Relaxed structures from a DFT study of Gd on Si's site in Si2ON2 (Cmc21)

They can include metastable forms and reference structures, such as a clean host or a free molecule. Learned potentials proposed many of the starting structures, and made any amorphous part.

A periodic cell (GdN64O32Si63, charge +3), relaxed in r2SCAN:
160
Lattice="-8.8846 0 9.712 8.8846 0 9.712 -8.8846 11.0019 0" pbc="T T T"
Si -2.91 3.59 0.026
N -6.434 7.699 0.758
Si -1.558 4.671 2.423
Si -6.015 7.451 2.422
Si -2.92 1.93 2.474
O -8.884 9.81 2.501
O -4.448 7.115 2.646
Si -7.334 10.165 2.593
N -1.922 0.692 3.179
N -2.5 3.448 3.181
N -6.962 6.224 3.162
N -6.385 8.923 3.257
N 1.893 0.63 3.35
Si -5.953 3.594 4.797
Si -1.531 6.341 4.833
Si -7.317 6.356 4.826
Si -1.582 0.83 4.862
Si -2.843 3.61 4.857
Si -11.757 9.089 4.856
Si -5.993 9.067 4.933
Si 1.534 0.802 4.996
O -4.412 3.977 5.115
O -0.025 1.134 5.205
O -8.882 6.644 5.151
O -4.423 9.388 5.156
N -6.945 4.822 5.54
N -6.297 2.081 5.554
N -2.488 2.09 5.595
N 2.483 2.06 5.644
N -1.899 4.839 5.599
N -2.455 7.578 5.602
N -10.825 10.321 5.612
N -6.368 7.531 5.662
N -6.94 10.281 5.687
Si -5.853 1.867 7.218
Si -7.324 4.668 7.158
Si -2.754 1.95 7.278
Si 2.824 1.923 7.318
Si -1.504 4.7 7.263
Si 1.611 4.683 7.27
Si -5.922 7.398 7.312
Si -2.799 7.423 7.273
Si -11.765 7.456 7.276
Si -7.319 10.131 7.347
Si -10.432 10.176 7.28
Si -1.588 10.186 7.287
O 4.398 1.591 7.542
O -8.901 4.321 7.48
O 0.05 4.364 7.512
O -4.321 1.687 7.578
O -4.366 7.084 7.554
O -8.882 9.796 7.564
N -6.855 0.716 7.85
Gd -8.711 1.92 7.915
N -6.46 3.384 7.95
N -1.872 0.691 8.035
N 2.498 3.438 8.049
N -2.395 3.451 8.027
N -10.861 6.185 8.028
N -1.886 6.195 8.035
N 1.962 6.203 8.03
N -11.359 8.943 8.037
N -2.459 8.934 8.042
N 1.931 0.658 8.071
N -6.414 8.851 8.08
N -6.688 5.98 8.166
Si -5.875 4.32 9.25
Si -14.807 9.118 9.646
Si -1.543 0.844 9.715
Si 1.577 0.843 9.745
Si -2.796 3.6 9.674
Si 2.867 3.616 9.715
Si -10.498 6.329 9.703
Si -1.546 6.346 9.713
Si 1.575 6.381 9.699
Si -11.692 9.095 9.707
Si -6.025 9.075 9.743
Si -2.879 9.064 9.71
Si 7.181 0.852 9.796
O -4.415 4.008 9.761
Si -7.356 6.376 9.777
O -8.91 6.696 9.83
O -9.057 1.339 9.897
O 4.43 4.018 9.906
O -13.268 9.44 9.925
O -4.452 9.381 9.925
O 0.014 1.197 10.009
O 0.012 6.703 9.967
N -2.518 2.085 10.449
N -6.953 4.82 10.445
N 2.53 2.091 10.468
N 6.196 2.064 10.492
N -10.802 4.807 10.451
N -1.923 4.835 10.469
N 1.955 4.877 10.459
N -11.38 7.578 10.466
N -6.381 7.557 10.491
N -2.495 7.568 10.463
N -10.793 10.338 10.476
N -6.943 10.321 10.481
N -2.01 10.326 10.476
N -6.046 0.753 10.582
N -15.415 10.603 10.699
Si -2.826 1.92 12.133
Si 2.862 1.933 12.147
Si -7.28 4.609 12.129
Si -1.55 4.68 12.139
Si 1.575 4.702 12.121
Si -11.751 7.433 12.14
Si -2.846 7.423 12.14
Si -10.427 10.172 12.148
Si -1.598 10.179 12.128
Si -5.992 1.708 12.243
Si -5.982 7.396 12.157
Si -7.314 10.161 12.153
O -8.862 4.336 12.342
O -4.396 1.516 12.401
O 0.015 4.34 12.391
O -4.412 7.072 12.378
O -8.874 9.795 12.411
O 4.41 1.581 12.505
N -6.376 3.308 12.808
N -1.857 0.709 12.901
N 1.885 0.703 12.883
N -2.494 3.436 12.879
N 2.524 3.471 12.859
N -6.887 6.117 12.879
N -10.809 6.192 12.876
N -1.908 6.19 12.894
N -6.358 8.915 12.871
N -2.483 8.932 12.9
N -11.399 8.955 12.889
Si -6.027 3.527 14.535
Si -2.877 3.579 14.54
Si -7.279 6.304 14.549
Si -5.999 9.06 14.539
Si -1.541 0.837 14.581
Si 1.613 0.821 14.568
Si -1.576 6.348 14.566
Si -11.737 9.081 14.567
O -4.454 3.848 14.767
O -8.843 6.663 14.777
O -4.44 9.42 14.815
O 0.033 1.209 15.005
N -2.476 2.084 15.337
N -6.92 4.79 15.293
N -1.971 4.827 15.311
N -6.351 7.55 15.3
N -2.506 7.576 15.32
N -10.811 10.33 15.322
N -6.972 10.273 15.253
Si -2.953 1.925 16.983
Si -1.655 4.705 16.976
Si -6.013 7.433 16.974
Si -7.256 10.223 16.951
O -4.445 7.151 17.266
O -8.87 10.113 17.262
N -6.409 8.958 17.737
N -1.989 0.713 17.753
N -2.448 3.397 17.77

A periodic cell (GdN64O32Si63, charge +2, atomic moments summing to 0.8 μB), relaxed in r2SCAN:
160
Lattice="-8.8846 0 9.712 8.8846 0 9.712 -8.8846 11.0019 0" pbc="T T T"
N -6.368 7.494 0.785
Si -1.544 4.661 2.442
Si -10.398 10.154 2.433
Si -7.22 10.226 2.372
Si -2.846 1.907 2.468
Si -6.025 7.422 2.473
O -8.818 9.882 2.524
O -4.446 7.084 2.69
N -1.919 0.656 3.187
N 1.933 0.725 3.209
N -2.473 3.413 3.195
N -6.957 6.175 3.201
N -6.399 8.933 3.217
Si -11.736 9.058 4.849
Si -1.572 0.807 4.868
Si 1.559 0.845 4.873
Si -6 3.62 4.855
Si -2.866 3.575 4.863
Si -7.318 6.346 4.871
Si -1.561 6.318 4.863
Si -6.033 9.091 4.874
Si -2.897 9.057 4.855
O -0.019 1.175 5.14
O -4.428 3.932 5.116
O -8.89 6.665 5.12
O -4.452 9.41 5.124
N -2.568 2.025 5.61
N -6.355 2.094 5.604
N 2.481 2.088 5.634
N -6.94 4.838 5.62
N -1.909 4.791 5.608
N -2.517 7.544 5.607
N -6.395 7.583 5.631
N -10.806 10.294 5.615
N -6.95 10.339 5.63
Si -2.888 1.908 7.281
Si 2.854 1.936 7.298
Si -6.076 2.037 7.274
Si -7.315 4.719 7.293
Si -1.55 4.652 7.278
Si 1.578 4.675 7.308
Si -11.744 7.383 7.271
Si -6.019 7.438 7.297
Si -2.891 7.376 7.275
Si -10.434 10.142 7.278
Si -1.605 10.113 7.257
Si -7.292 10.194 7.302
O 4.43 1.599 7.529
O -8.873 4.338 7.535
O -4.456 7.064 7.545
O 0.01 4.325 7.563
O -8.868 9.901 7.579
O -4.514 1.546 7.686
N -7.113 0.756 7.965
N -2.49 3.4 8.023
N -6.357 3.508 8.044
N -10.832 6.145 8.044
N -1.946 6.151 8.039
N -11.308 8.876 8.03
N -2.521 8.891 8.034
N -2.029 0.633 8.063
N 1.944 0.7 8.062
N 2.514 3.442 8.06
N -6.969 6.223 8.053
N 1.947 6.182 8.059
N -6.362 8.956 8.052
O -8.105 1.244 8.701
Si 6.936 0.718 9.649
Si -1.554 0.818 9.708
Si 1.581 0.833 9.729
Si -11.735 3.589 9.7
Si -6.011 3.643 9.747
Si -2.867 3.616 9.689
Si 2.877 3.566 9.732
Si -10.433 6.295 9.712
Si -1.55 6.3 9.706
Si 1.574 6.29 9.731
Si -7.311 6.365 9.73
Si -11.68 8.985 9.687
Si -2.887 8.998 9.703
Si -6.008 9.095 9.728
Si -14.939 8.98 9.751
O -13.284 9.318 9.815
Gd -4.776 0.62 9.91
O -4.412 4.021 9.871
O -0.01 1.159 9.967
O 4.465 3.85 9.981
O 0.008 6.648 9.97
O -8.886 6.68 9.97
O -4.426 9.417 9.982
N -2.599 2.028 10.432
N 2.499 2.063 10.489
N 6.452 2.062 10.483
N -6.244 2.178 10.513
N -10.793 4.787 10.474
N -1.883 4.777 10.461
N 1.936 4.787 10.485
N -6.934 4.874 10.495
N -11.367 7.523 10.483
N -2.502 7.521 10.467
N -6.377 7.596 10.487
N -15.491 10.333 10.533
N -10.919 10.335 10.478
N -6.939 10.332 10.483
N -1.942 10.275 10.456
Si -1.553 4.655 12.144
Si -2.856 7.404 12.149
Si -2.868 1.917 12.167
Si 2.883 1.92 12.156
Si -6.081 1.997 12.161
Si -7.295 4.708 12.165
Si 1.574 4.662 12.16
Si -11.76 7.392 12.158
Si -6.009 7.443 12.16
Si -10.47 10.158 12.154
Si -7.31 10.178 12.154
O -4.454 1.467 12.268
O 4.465 1.58 12.358
O -8.861 4.34 12.407
O 0.005 4.3 12.419
O -4.432 7.126 12.411
O -8.895 9.85 12.35
N -1.924 0.684 12.892
N 1.95 0.684 12.919
N -2.535 3.43 12.882
N 2.529 3.437 12.902
N -6.355 3.487 12.946
N -10.819 6.164 12.904
N -6.943 6.215 12.919
N -1.932 6.159 12.89
N -11.403 8.921 12.892
N -2.438 8.913 12.893
N -6.385 8.951 12.918
Si -1.555 0.812 14.573
Si 1.591 0.828 14.592
Si -6.017 3.602 14.615
Si -2.873 3.582 14.569
Si -7.312 6.348 14.59
Si -1.562 6.314 14.564
Si -5.993 9.087 14.585
O 0.013 1.139 14.849
O -8.885 6.671 14.84
O -4.417 9.416 14.804
O -4.434 3.895 14.861
N -2.499 2.057 15.299
N -1.924 4.8 15.315
N -2.513 7.54 15.311
N -6.375 7.582 15.34
N -10.83 10.297 15.304
N -6.939 4.843 15.354
N -6.907 10.331 15.368
Si -2.905 1.938 16.95
Si -1.553 4.651 16.987
Si -6.01 7.413 17.006
Si -7.367 10.111 17.012
O -8.928 9.807 17.238
O -4.435 7.116 17.264
N -2.025 0.639 17.715
N -2.487 3.407 17.744
N -6.407 8.921 17.779

A periodic cell (GdN64O32Si63, charge -1), relaxed in r2SCAN:
160
Lattice="-8.8846 0 9.712 8.8846 0 9.712 -8.8846 11.0019 0" pbc="T T T"
N -6.312 7.477 0.739
Si -1.581 4.654 2.415
Si -6.005 7.402 2.426
Si -7.31 10.136 2.413
Si -3.031 1.937 2.459
O -4.432 7.092 2.706
O -8.915 9.925 2.718
N 1.987 0.679 3.136
N -2.041 0.704 3.172
N -2.539 3.44 3.171
N -6.938 6.167 3.187
N -6.408 8.891 3.208
Si -1.594 0.842 4.824
Si 1.571 0.812 4.806
Si -6.004 3.579 4.814
Si -1.565 6.341 4.848
Si -2.87 3.6 4.851
Si -7.311 6.303 4.863
Si -11.765 9.091 4.856
Si -6.021 9.054 4.863
O -0.009 1.126 5.026
O -4.44 3.946 5.087
O -8.88 6.644 5.112
O -4.449 9.394 5.125
N -6.315 2.053 5.515
N 2.466 2.05 5.608
N -2.462 2.103 5.606
N -6.952 4.784 5.614
N -1.941 4.837 5.605
N -6.382 7.541 5.618
N -2.491 7.578 5.615
N -10.859 10.345 5.61
N -6.95 10.309 5.596
Si -5.954 1.895 7.193
Si -2.81 1.949 7.279
Si 2.826 1.898 7.276
Si -7.322 4.617 7.293
Si -1.559 4.698 7.274
Si 1.574 4.666 7.276
Si -11.746 7.426 7.289
Si -6.026 7.393 7.288
Si -2.873 7.428 7.288
Si -10.472 10.18 7.28
Si -7.331 10.156 7.266
Si -1.583 10.2 7.326
O 4.403 1.59 7.496
O -4.379 1.674 7.497
O -8.906 4.3 7.54
O 0.004 4.383 7.512
O -4.447 7.096 7.533
O -8.902 9.83 7.502
N -6.856 0.622 7.71
N -1.928 0.687 8.049
N 1.914 0.656 8.04
N -2.403 3.429 8.048
N 2.439 3.393 8.036
N -6.953 6.142 8.034
N -10.823 6.184 8.048
N -1.947 6.194 8.045
N 1.968 6.153 8.033
N -11.388 8.938 8.043
N -6.414 8.909 8.026
N -2.51 8.937 8.048
N -6.405 3.364 8.065
Si -1.596 0.843 9.729
Si 1.555 0.817 9.715
Gd -7.598 1.103 9.676
Si -5.851 3.639 9.717
Si -2.804 3.631 9.704
Si 2.787 3.587 9.708
Si 5.838 3.62 9.717
Si -10.481 6.307 9.727
Si -7.324 6.29 9.709
Si 1.572 6.318 9.7
Si -1.545 6.356 9.713
Si -14.932 9.032 9.703
Si -11.776 9.082 9.714
Si -6.051 9.059 9.698
Si -2.901 9.071 9.717
Si 6.977 0.929 9.801
O -4.323 4.192 9.783
O 4.306 4.134 9.887
O 0.016 6.748 9.912
O -13.348 9.375 9.927
O -4.479 9.375 9.943
O -0.016 1.164 9.979
O -8.9 6.583 9.976
O -9.483 1.64 10.343
N -6.408 7.546 10.442
N -2.532 2.099 10.487
N 2.508 2.054 10.467
N 5.832 2.054 10.451
N -10.893 4.791 10.467
N -6.902 4.803 10.463
N -1.842 4.834 10.48
N 1.794 4.779 10.451
N -11.377 7.576 10.478
N -2.499 7.572 10.473
N -15.893 10.137 10.493
N -10.863 10.337 10.48
N -6.97 10.303 10.454
N -2.035 10.342 10.479
N -5.946 2.208 10.561
Si -7.297 4.636 12.131
Si 1.533 4.676 12.141
Si -6.019 7.391 12.108
Si -2.874 7.432 12.145
Si -7.336 10.143 12.13
Si -10.454 10.171 12.146
Si -1.603 10.21 12.14
Si -5.878 1.941 12.191
Si -2.835 1.932 12.184
Si 2.802 1.911 12.161
Si -1.564 4.696 12.167
Si -11.752 7.428 12.152
O -8.886 4.332 12.35
O -4.444 7.069 12.36
O -8.898 9.76 12.355
O -0.016 4.352 12.49
O -4.352 1.559 12.63
O 4.331 1.578 12.603
N -6.364 8.909 12.842
N -1.856 0.699 12.901
N 1.847 0.67 12.87
N -6.373 3.431 12.938
N 2.479 3.449 12.862
N -2.505 3.463 12.908
N -10.811 6.183 12.886
N -6.95 6.162 12.877
N -1.945 6.203 12.91
N -11.398 8.947 12.91
N -2.512 8.942 12.896
Si -6.018 9.029 14.517
Si -1.544 0.837 14.593
Si 1.572 0.795 14.573
Si -6.022 3.565 14.594
Si -2.877 3.587 14.585
Si -7.308 6.307 14.55
Si -1.571 6.337 14.585
Si -11.757 9.094 14.587
O -8.875 6.657 14.81
O -4.459 9.394 14.804
O 0.017 1.175 14.881
O -4.449 3.887 14.863
N -7.033 10.207 15.202
N -2.487 2.079 15.333
N -6.949 4.807 15.322
N -1.955 4.83 15.342
N -6.352 7.521 15.292
N -2.487 7.587 15.33
N -10.829 10.335 15.35
Si -7.3 10.123 16.91
Si -2.912 1.935 16.993
Si -1.595 4.66 17.021
Si -6 7.392 16.976
O -4.427 7.074 17.225
O -8.89 9.9 17.28
N -6.405 8.881 17.719
N -2.02 0.698 17.795
N -2.572 3.445 17.768

A periodic cell (GdN32O16Si31, charge +3), relaxed in HSE06:
80
Lattice="8.8846 -5.5009 0 -8.8846 -5.5009 0 0 -5.5009 -9.712" pbc="T T T"
Si -2.852 -12.922 -9.677
O 4.435 -12.533 -9.665
Si -1.609 -10.172 -9.693
O -4.416 -12.508 -9.588
Si 7.187 -10.166 -9.595
Si 1.515 -10.058 -9.61
O -0.168 -15.218 -9.493
O -0.039 -9.753 -9.522
N -1.908 -11.69 -8.937
N 6.836 -11.684 -8.907
N 1.961 -11.59 -8.928
N -2.555 -8.945 -8.941
N 6.215 -8.937 -8.912
N 2.445 -8.792 -8.901
N -6.057 -10.263 -8.831
N -6.551 -11.394 -8.717
Si -1.525 -11.852 -7.26
Si 1.607 -11.885 -7.264
Si -2.844 -9.117 -7.251
Si -1.62 -6.339 -7.266
Si -5.99 -9.304 -7.191
Si 2.852 -9.064 -7.226
Si 5.972 -9.068 -7.225
O -0.026 -6.712 -7.192
O 0.042 -12.22 -7.06
Si 1.515 -6.332 -7.124
O -4.408 -9.529 -6.987
O 4.405 -9.393 -6.951
N -6.352 -7.701 -6.628
N -2.494 -13.057 -6.508
N -1.84 -10.315 -6.51
N 1.93 -10.347 -6.522
N 6.936 -10.323 -6.508
N -2.504 -7.599 -6.506
N 2.477 -7.564 -6.47
N 1.843 -4.848 -6.39
Si -6.02 -7.518 -4.907
Si -1.508 -10.177 -4.833
Si 1.642 -10.209 -4.832
Si -2.883 -7.454 -4.847
Si 2.929 -7.425 -4.825
Si 6.031 -7.394 -4.841
Si -1.615 -4.675 -4.835
Si 1.498 -4.688 -4.755
O -4.463 -7.22 -4.607
O 4.47 -7.019 -4.572
O -0.055 -4.41 -4.454
O 0.068 -9.818 -4.425
N 1.932 -11.784 -4.191
N -1.901 -11.677 -4.084
N 2.611 -8.954 -4.112
N -2.438 -8.938 -4.063
N 6.385 -8.911 -4.096
N -2.011 -6.184 -4.084
N 1.933 -6.211 -4.08
N -6.425 -8.979 -4.042
Si 1.54 -6.367 -2.475
Si -7.238 -6.323 -2.487
Si 3.037 -9.157 -2.446
Si -2.899 -9.086 -2.424
Si -1.637 -6.316 -2.433
Si 7.333 -6.313 -2.418
Si -2.768 -3.55 -2.422
Si 2.882 -3.604 -2.397
O 0.043 -11.865 -2.168
O -0.024 -6.726 -2.202
O -4.448 -9.385 -2.141
O 4.568 -9.282 -2.076
N 2.086 -10.358 -1.846
Gd 0.217 -9.138 -1.758
N 2.392 -7.648 -1.683
N -1.915 -4.832 -1.663
N -1.979 -10.31 -1.636
N -6.492 -7.636 -1.639
N -2.404 -7.627 -1.63
N 6.53 -7.583 -1.638
N 2.165 -5.014 -1.505
Si 2.982 -6.669 -0.42
Si -2.847 -1.939 -0.007
Si 2.928 -1.866 -0.04

A periodic cell (GdN32O16Si31, charge +2, net moment 1 μB), relaxed in HSE06:
80
Lattice="8.8846 -5.5009 0 -8.8846 -5.5009 0 0 -5.5009 -9.712" pbc="T T T"
O -4.355 -12.829 -9.588
Si 2.888 -12.824 -9.608
Si 1.523 -10.164 -9.65
Si 2.844 -7.523 -9.618
O 4.476 -12.363 -9.5
O -0.07 -9.823 -9.508
Gd -4.674 -10.439 -9.425
N 7.121 -11.709 -9.069
N -2.172 -14.49 -9.009
N -2.082 -11.648 -8.968
N -2.625 -8.933 -9.005
N 2.712 -14.32 -8.891
N 1.902 -11.637 -8.868
N 2.417 -8.962 -8.855
N -6.523 -11.655 -8.816
Si 6.08 -9.135 -7.357
Si -1.611 -11.837 -7.288
Si -2.859 -9.039 -7.265
Si -1.47 -6.321 -7.34
Si 1.699 -6.282 -7.282
Si 1.546 -11.792 -7.204
O 4.485 -9.416 -7.208
Si 2.878 -9.083 -7.201
Si -6.075 -8.991 -7.228
O 0.098 -6.619 -7.16
O -4.44 -9.464 -7.097
O -0.042 -12.122 -7.049
N -2.547 -13.106 -6.583
N -1.961 -10.314 -6.57
N 6.974 -10.347 -6.557
N -2.47 -7.53 -6.578
N -6.934 -10.27 -6.463
N 2.443 -13.025 -6.418
N 1.968 -10.315 -6.402
N 2.486 -7.589 -6.426
Si -1.636 -10.21 -4.885
Si 5.901 -7.484 -4.914
Si -2.897 -7.41 -4.896
Si -1.613 -4.683 -4.867
Si 1.508 -10.158 -4.76
Si -6.052 -7.365 -4.759
Si 2.775 -7.393 -4.766
Si 1.517 -4.613 -4.815
O -0.079 -9.91 -4.568
O -4.46 -7.062 -4.612
O -0.068 -4.287 -4.578
O 4.365 -7.144 -4.55
N -2.033 -11.748 -4.195
N -2.58 -8.955 -4.181
N 6.212 -9.012 -4.122
N -1.952 -6.201 -4.124
N -6.463 -8.868 -4.026
N 2.33 -8.877 -3.952
N 1.89 -6.116 -4.036
N 1.922 -11.627 -3.932
Si -2.924 -9.104 -2.511
Si 7.155 -6.435 -2.536
Si -1.618 -6.328 -2.458
Si -3.083 -3.628 -2.456
Si 1.525 -6.229 -2.369
Si 2.822 -3.532 -2.377
Si 2.591 -8.971 -2.285
Si -7.532 -6.438 -2.345
O -4.485 -9.323 -2.17
O 8.696 -6.847 -2.204
O -0.056 -6.479 -2.11
O 4.16 -9.519 -1.969
N -2.036 -10.405 -1.797
N -2.417 -7.651 -1.728
N 6.201 -7.624 -1.736
N 1.328 -10.242 -1.573
N -6.47 -7.529 -1.575
N 2.412 -7.471 -1.569
N -2.199 -4.875 -1.648
N 1.93 -4.759 -1.596
O 0.377 -9.827 -0.739
Si 7.455 -4.755 -0.226
Si -2.732 -7.549 -0.064
Si -1.608 -4.659 -0.038
Si -2.896 -1.845 -0.048

A periodic cell (GdN32O16Si31, charge +1, net moment 2 μB), relaxed in HSE06:
80
Lattice="8.8846 -5.5009 0 -8.8846 -5.5009 0 0 -5.5009 -9.712" pbc="T T T"
Si 2.835 -12.869 -9.694
O 4.419 -12.413 -9.661
Gd -4.886 -10.403 -9.684
Si 1.496 -10.207 -9.7
Si 2.769 -7.556 -9.668
O -4.459 -12.736 -9.537
O -0.083 -9.831 -9.477
O -0.034 -15.331 -9.357
N 6.922 -11.715 -8.961
N -2.687 -8.963 -8.999
N -2.455 -14.451 -8.93
N 2.699 -14.32 -8.9
N -6.719 -11.699 -8.928
N -2.09 -11.655 -8.948
N 1.86 -11.688 -8.931
N 2.431 -9.023 -8.911
Si 1.591 -6.279 -7.357
Si -1.625 -11.829 -7.275
Si 1.525 -11.825 -7.255
Si -2.916 -9.072 -7.254
Si 5.991 -9.094 -7.262
Si -6.081 -9.02 -7.255
Si -1.558 -6.332 -7.293
Si 2.827 -9.084 -7.24
O -0.058 -12.144 -7.061
O 4.416 -9.404 -7.07
O 0.011 -6.649 -7.115
O -4.479 -9.491 -7.039
N -2.544 -13.07 -6.524
N 2.441 -13.043 -6.466
N -6.976 -10.291 -6.521
N -1.963 -10.307 -6.536
N 1.918 -10.331 -6.484
N 6.911 -10.338 -6.524
N -2.515 -7.568 -6.538
N 2.463 -7.559 -6.524
Si -1.58 -10.17 -4.858
Si -2.899 -7.428 -4.86
Si 2.831 -7.38 -4.875
Si 5.97 -7.406 -4.854
Si -1.605 -4.677 -4.86
Si 1.522 -4.662 -4.864
Si 1.558 -10.174 -4.82
Si -6.046 -7.422 -4.813
O -0.015 -9.856 -4.581
O -4.466 -7.12 -4.599
O 4.407 -7.071 -4.593
O -0.049 -4.337 -4.587
N -1.955 -11.685 -4.107
N -6.438 -8.933 -4.084
N -2.518 -8.938 -4.11
N 2.481 -8.899 -4.113
N 6.334 -8.935 -4.113
N -1.993 -6.18 -4.102
N 1.895 -6.166 -4.097
N 1.948 -11.671 -4.037
Si 2.819 -8.967 -2.462
Si -2.913 -9.105 -2.447
Si -7.312 -6.357 -2.369
Si -1.631 -6.342 -2.441
Si 1.505 -6.307 -2.435
Si 7.311 -6.304 -2.437
Si 2.829 -3.615 -2.425
Si -2.861 -3.539 -2.449
O -4.48 -9.423 -2.2
O -0.067 -6.598 -2.172
O -0.002 -12.042 -2.13
O 4.419 -9.285 -2.089
N 2.249 -10.409 -1.71
N -2 -10.331 -1.664
N -2.517 -7.601 -1.683
N 6.444 -7.58 -1.678
N 2.396 -7.547 -1.661
N -2.09 -4.856 -1.651
N 1.89 -4.827 -1.653
N -6.44 -7.633 -1.639
Si -2.848 -7.502 -0.017
Si -1.631 -4.665 -0.005
Si 7.288 -4.715 0.001
Si -2.928 -1.872 -0.04

A periodic cell (GdN32O16Si31, charge -1), relaxed in HSE06:
80
Lattice="8.8846 -5.5009 0 -8.8846 -5.5009 0 0 -5.5009 -9.712" pbc="T T T"
Si -3.055 -12.877 -9.703
O 4.567 -12.367 -9.67
Si -1.566 -10.195 -9.683
Si -2.786 -7.388 -9.71
O -4.595 -12.405 -9.573
Si 7.013 -10.036 -9.611
O 0.022 -9.94 -9.434
O -0.575 -14.77 -9.139
N 1.988 -11.755 -8.972
N 2.575 -9.035 -8.984
N 5.856 -8.936 -8.95
N 1.729 -6.416 -8.954
N -2.026 -11.695 -8.94
N 6.967 -11.633 -8.925
N -2.469 -8.91 -8.931
N -5.925 -8.849 -8.898
Si -1.551 -11.854 -7.292
Si 1.595 -11.904 -7.302
Si -5.841 -9.099 -7.266
Si 2.826 -9.122 -7.282
Si 1.552 -6.375 -7.308
Si -1.571 -6.27 -7.253
Si -2.792 -9.076 -7.239
Si 5.871 -9.048 -7.235
O 0.013 -12.243 -7.104
O -0.022 -6.557 -6.895
O -4.313 -9.458 -6.826
O 4.356 -9.413 -6.809
N -6.861 -10.352 -6.592
N 1.891 -10.371 -6.562
N 2.549 -13.114 -6.537
N -2.516 -13.048 -6.518
N -1.822 -10.314 -6.526
N 6.859 -10.28 -6.52
N 2.465 -7.609 -6.544
N -2.47 -7.547 -6.512
Si 1.612 -10.227 -4.867
Si -6.004 -7.5 -4.881
Si 2.907 -7.458 -4.903
Si -1.563 -4.658 -4.871
Si 1.601 -4.74 -4.918
Si -1.504 -10.153 -4.84
Si -2.861 -7.412 -4.844
Si 6.048 -7.387 -4.836
O 0.027 -4.406 -4.691
O 0.06 -9.833 -4.559
O -4.44 -7.15 -4.586
O 4.469 -7.081 -4.62
N 1.882 -11.806 -4.219
N 2.611 -8.982 -4.194
N -1.923 -11.642 -4.07
N -6.376 -9.013 -4.133
N -2.435 -8.908 -4.086
N 6.489 -8.88 -4.087
N 1.954 -6.245 -4.122
N -1.974 -6.147 -4.081
Si 2.988 -9.131 -2.525
Si -7.257 -6.386 -2.525
Si 2.846 -3.659 -2.456
Si -2.891 -9.065 -2.432
Si 1.574 -6.422 -2.444
Si -1.583 -6.347 -2.411
Si 7.351 -6.267 -2.39
Si -2.749 -3.547 -2.42
O 0.042 -12.019 -2.161
O -4.454 -9.438 -2.246
O 4.565 -9.305 -2.219
O -0.013 -6.735 -2.218
N 2.143 -10.426 -1.982
N -6.462 -7.683 -1.71
N 2.48 -7.679 -1.662
N -2.56 -7.555 -1.651
N 1.947 -4.915 -1.685
N -1.89 -4.825 -1.652
N -2.001 -10.292 -1.616
N 6.545 -7.576 -1.642
Gd 1.278 -9.92 -0.071
Si 3.04 -7.406 -0.013
Si 1.604 -4.75 -0.001
Si 2.761 -1.965 -0.021

A periodic cell (GdN32O16Si31, net moment 1 μB), relaxed in HSE06:
80
Lattice="8.8846 -5.5009 0 -8.8846 -5.5009 0 0 -5.5009 -9.712" pbc="T T T"
Si -3.042 -12.849 -9.67
Si -1.56 -10.188 -9.667
O -4.603 -12.403 -9.521
Si 6.997 -10.106 -9.5
O 0.028 -9.935 -9.435
N 2.657 -14.421 -8.958
N 1.998 -11.746 -8.994
N 2.517 -8.985 -8.999
N 1.778 -6.265 -9.035
N -2.019 -11.678 -8.916
N 6.738 -11.665 -8.854
N -2.467 -8.928 -8.913
N 5.963 -8.88 -8.904
O -0.498 -15.203 -8.848
Si 1.593 -11.9 -7.324
Si -1.557 -11.835 -7.261
Si -5.954 -9.119 -7.335
Si 2.816 -9.098 -7.299
Si 1.507 -6.328 -7.306
Si -2.838 -9.088 -7.231
Si 5.896 -9.03 -7.188
Si -1.644 -6.293 -7.239
O 0.011 -12.209 -7.113
O -0.062 -6.638 -7.069
O -4.392 -9.457 -6.974
O 4.352 -9.368 -6.854
N 2.534 -13.122 -6.565
N -6.896 -10.364 -6.572
N 1.899 -10.363 -6.59
N 2.45 -7.575 -6.58
N -2.488 -13.039 -6.475
N -1.87 -10.312 -6.481
N 6.831 -10.303 -6.474
N -2.496 -7.578 -6.466
Si 1.623 -10.227 -4.9
Si -6.012 -7.518 -4.907
Si 2.931 -7.456 -4.928
Si 1.601 -4.763 -4.902
Si -1.495 -10.126 -4.809
Si -2.878 -7.419 -4.807
Si 6.085 -7.356 -4.796
Si -1.562 -4.665 -4.846
O 0.032 -4.453 -4.663
O 0.081 -9.793 -4.564
O -4.461 -7.162 -4.567
O 4.49 -7.061 -4.629
N 1.863 -11.814 -4.241
N 2.663 -9.005 -4.229
N -6.36 -9.035 -4.146
N 6.554 -8.849 -4.071
N 1.949 -6.279 -4.128
N -1.996 -6.145 -4.056
N -1.867 -11.62 -4.007
N -2.432 -8.902 -4.029
Si 3.119 -9.148 -2.574
Si 1.543 -6.458 -2.467
Si -7.127 -6.358 -2.538
Si 2.855 -3.705 -2.474
Si -2.889 -9.055 -2.376
Si -1.608 -6.339 -2.395
Si -2.63 -3.483 -2.406
Si 7.443 -6.197 -2.331
O -4.448 -9.465 -2.201
O 4.67 -9.03 -2.218
O -0.042 -6.787 -2.197
O 0.174 -11.681 -2.059
N -6.35 -5.044 -1.945
N 2.37 -7.774 -1.69
N -6.492 -7.733 -1.727
N 1.944 -4.955 -1.706
N 6.738 -7.555 -1.586
N -2.59 -7.528 -1.619
N -1.878 -4.818 -1.638
N -1.937 -10.23 -1.533
Gd 0.998 -9.634 -0.578
O 4.501 -7.055 -0.087
Si 2.795 -1.975 -0.081
Si 2.955 -7.479 -0.042
Si 1.595 -4.755 -0.027
Si -2.821 -1.942 -0.006
